Tetragonal CoCuSe2 from first principles

CoCuSe2 was built from SnCuSe2 (P4/mmm; itself made from AgSnS2 by substitution) by replacing Sn by Co.

The geometry is from PBEsol (420 eV cutoff) under symmetry constraints. Values from the machine-learned potential MACE-MPA-0 and r2SCAN follow a separate relaxation.

Computing times, on virtual CPUs of a shared Intel Xeon (Granite Rapids) server
Method | k-points | One run
PBEsol | 9×9×7 | 1.8 min on 1 CPU
r2SCAN | 9×9×7 | 2.3 min on 1 CPU
MACE-MPA-0 | n/a | under 1 s on 1 CPU
One run is the wall time to compute the 4-atom cell from scratch, at fixed geometry with those k-points, plus any analysis of its bands, orbitals and charges, which differs between methods.

A machine-learned potential finds that this structure, once disturbed, distorts and gains at least 124 meV per atom. PBEsol: This metal's phonons change too much with the k-mesh or smearing to give. Bulk CoCuSe2 was computed with parallel spins. At its relaxed geometry under PBEsol, the lower of two antiparallel starts ends about 20 meV per magnetic atom lower, so the moment, gap and stability given are not the ground state's.

data_CoCuSe2
_symmetry_space_group_name_H-M 'P4/mmm'
_symmetry_Int_Tables_number 123
_cell_length_a 3.487
_cell_length_b 3.487
_cell_length_c 5.015
_cell_angle_alpha 90
_cell_angle_beta 90
_cell_angle_gamma 90
loop_
_atom_site_label
_atom_site_fract_x
_atom_site_fract_y
_atom_site_fract_z
Cu1 0 0 0
Se1 0 0 0.5
Se2 0.5 0.5 0
Co1 0.5 0.5 0.5

Property | PBEsol | MACE-MPA-0 | r2SCAN
Formation energy (eV/atom) | 0.016 | 0.018 | n/a
Spin moment per atom (μB) | 0.23 | n/a | 0.39
Volume per atom (Å³) | 15.24 | 16.39 | n/a
Bulk modulus (GPa) | n/a | 78 | n/a

It has no band gap in PBEsol, and the states at the Fermi level are mainly Co d. With 12×12×9 k-points in place of 9×9×7, PBEsol gives a spin moment per atom of 0.26 μB.

At 0 K, MACE-MPA-0 finds it unstable, with imaginary vibration at the zone centre (down to 31i cm⁻¹).